Crystal record: Y4AlAs5 (I4/m)

This crystal was built from Y4ScSb5 (I4/m) by replacing Sc by Al, then replacing Sb by As.

How was it computed?
VASP relaxed the cell in r2SCAN, with PBE PAW potentials (Al, As, Y_sv), a 450 eV cutoff, Gaussian smearing of 0.1 eV. A copy was also relaxed with PBEsol (VASP).

Computing times, on virtual CPUs of a shared Intel Xeon server
Method | k-points | One run
r2SCAN (VASP) | 6×6×6 | 2.2 min on 4 CPUs
PBEsol (VASP) | 6×6×6 | 3 min on 2 CPUs
HSE06 (VASP) | 6×6×6 | 39 min on 16 CPUs
One run is the wall time to compute the 10-atom cell from scratch, at fixed geometry with those k-points, plus any analysis of its bands, orbitals and charges, which differs between methods. HSE06 (VASP) takes its exact exchange from every second k-point along each axis.

A machine-learned potential finds that this structure, once disturbed, distorts and gains at least 6 meV per atom. The density of states is a broadened average over interpolated bands, and can be 20% or more from the value at the Fermi level itself.

Where are the atoms?
The crystal is tetragonal (I4/m). Its primitive cell in JSON:
{"lattice_angstrom": [[-4.5198, 4.5198, 2.8925], [4.5198, -4.5198, 2.8925], [4.5198, 4.5198, -2.8925]], "species": ["Al", "Y", "Y", "Y", "Y", "As", "As", "As", "As", "As"], "fractional": [[0.0, 0.0, 0.0], [0.2005, 0.4056, 0.606], [0.7995, 0.5944, 0.394], [0.5944, 0.2005, 0.7949], [0.4056, 0.7995, 0.2051], [0.5, 0.5, 0.0], [0.0951, 0.7154, 0.8104], [0.9049, 0.2846, 0.1896], [0.2846, 0.0951, 0.3797], [0.7154, 0.9049, 0.6203]]}

What does the calculation predict?
Method | Formation energy (eV/atom) | Volume per atom (Å³) | Density of states at E_F (states/eV per atom)
r2SCAN | −1.427 | 23.64 | 0.06
PBEsol | −1.213 | 22.87 | 0.14

It has no band gap in r2SCAN, and the states at the Fermi level are mainly Y d and As p. It has none in HSE06 either.

What is known of its stability?
At 0 K, the machine-learned potential PET-OMAD-S finds it unstable, with imaginary vibration at the zone centre (down to 90i cm⁻¹).